Relaxed structures: GeFBr

In GeFBr, a fraction x of the Br atoms was replaced by I. Every composition used one cell of 12 atoms with 4 of these sites, and the atoms and the lattice relaxed.

GeFBr (Pmn21), relaxed in r2SCAN+rVV10+SOC:
{"group": "Pmn2_1", "cell": {"a": 3.872, "b": 7.887, "c": 4.235}, "sites": [["Br", "2a", 0, 0.8384, 0.2174], ["F", "2a", 0, 0.4849, 0.7285], ["Ge", "2a", 0, 0.3183, 0.0339]]}

Ge4F4IBr3 (Cm), relaxed in rVV10:
{"group": "Cm", "cell": {"a": 8.446, "b": 7.914, "c": 9.244, "beta": 116.89}, "sites": [["Br", "2a", 0.0729, 0.5, 0.1686], ["Br", "4b", 0.1505, 0.2493, 0.8319], ["F", "2a", 0.487, 0, 0.5098], ["F", "2a", 0.4915, 0.5, 0.5139], ["F", "4b", 0.2295, 0.2532, 0.4936], ["Ge", "2a", 0.2315, 0.5, 0.6701], ["Ge", "2a", 0.2352, 0, 0.6776], ["Ge", "4b", 0.3146, 0.2544, 0.3316], ["I", "2a", 0.0522, 0, 0.1458]]}

Ge2F2IBr (Cc), relaxed in rVV10:
{"group": "Cc", "cell": {"a": 7.987, "b": 17.083, "c": 5.755, "beta": 132.62}, "sites": [["Br", "4a", 0.0074, 0.1605, 0.772], ["F", "4a", 0.2644, 0.0038, 0.7862], ["F", "4a", 0.2681, 0.4947, 0.2847], ["Ge", "4a", 0.1022, 0.0807, 0.4537], ["Ge", "4a", 0.1116, 0.4166, 0.9545], ["I", "4a", 0.0164, 0.3276, 0.2894]]}

Ge2F2IBr (Cc), relaxed in r2SCAN+rVV10+SOC:
{"group": "Cc", "cell": {"a": 7.914, "b": 16.915, "c": 5.794, "beta": 132.41}, "sites": [["Br", "4a", 0.0086, 0.1587, 0.7708], ["F", "4a", 0.2583, 0.0069, 0.773], ["F", "4a", 0.2636, 0.492, 0.273], ["Ge", "4a", 0.1051, 0.0829, 0.4656], ["Ge", "4a", 0.1151, 0.4152, 0.9667], ["I", "4a", 0.0196, 0.3293, 0.2915]]}

Ge4F4I3Br (Cm), relaxed in rVV10:
{"group": "Cm", "cell": {"a": 8.524, "b": 8.078, "c": 9.661, "beta": 116.11}, "sites": [["Br", "2a", 0.4001, 0.5, 0.8172], ["F", "2a", 0.479, 0.5, 0.4917], ["F", "2a", 0.4799, 0, 0.4956], ["F", "4b", 0.239, 0.2524, 0.5116], ["Ge", "2a", 0.0674, 0, 0.3387], ["Ge", "2a", 0.0697, 0.5, 0.3443], ["Ge", "4b", 0.4789, 0.2548, 0.6629], ["I", "2a", 0.4012, 0, 0.8388], ["I", "4b", 0.3132, 0.2499, 0.1622]]}
